Relaxed structures: HfNiGe2

A uniaxial stress strained HfNiGe2 along [001]. Positive strain is tensile. Indices refer to the conventional cell of the ordered crystal (Pmn21). The atoms and the rest of the lattice relaxed, so that the only stress is the imposed one.

HfNiGe2 (Pmn21), -2.4% uniaxial strain along [001], relaxed in PBEsol (Quantum ESPRESSO):
{"group": "Pmn2_1", "cell": {"a": 3.893, "b": 6.014, "c": 5.271}, "sites": [["Ge", "2a", 0, 0.4117, 0.1367], ["Ge", "2a", 0, 0.8265, 0.3426], ["Hf", "2a", 0, 0.86, 0.8466], ["Ni", "2a", 0, 0.3556, 0.6741]]}

HfNiGe2 (Pmn21), -1.2% uniaxial strain along [001], relaxed in PBEsol (Quantum ESPRESSO):
{"group": "Pmn2_1", "cell": {"a": 3.884, "b": 5.993, "c": 5.336}, "sites": [["Ge", "2a", 0, 0.4125, 0.1341], ["Ge", "2a", 0, 0.8278, 0.3423], ["Hf", "2a", 0, 0.8577, 0.8466], ["Ni", "2a", 0, 0.3544, 0.677]]}

HfNiGe2 (Pmn21), +1.2% uniaxial strain along [001], relaxed in PBEsol (Quantum ESPRESSO):
{"group": "Pmn2_1", "cell": {"a": 3.871, "b": 5.949, "c": 5.466}, "sites": [["Ge", "2a", 0, 0.4135, 0.1287], ["Ge", "2a", 0, 0.8304, 0.3418], ["Hf", "2a", 0, 0.853, 0.847], ["Ni", "2a", 0, 0.352, 0.6826]]}

HfNiGe2 (Pmn21), +2.4% uniaxial strain along [001], relaxed in PBEsol (Quantum ESPRESSO):
{"group": "Pmn2_1", "cell": {"a": 3.864, "b": 5.925, "c": 5.531}, "sites": [["Ge", "2a", 0, 0.414, 0.1258], ["Ge", "2a", 0, 0.8317, 0.3418], ["Hf", "2a", 0, 0.8505, 0.8474], ["Ni", "2a", 0, 0.3505, 0.685]]}

HfNiGe2 (Pmn21), +2.4% uniaxial strain along [001], other dimensions held, relaxed in PBEsol (Quantum ESPRESSO):
{"group": "Pmn2_1", "cell": {"a": 3.877, "b": 5.974, "c": 5.531}, "sites": [["Ge", "2a", 0, 0.416, 0.1273], ["Ge", "2a", 0, 0.8331, 0.3403], ["Hf", "2a", 0, 0.8498, 0.8459], ["Ni", "2a", 0, 0.35, 0.6865]]}
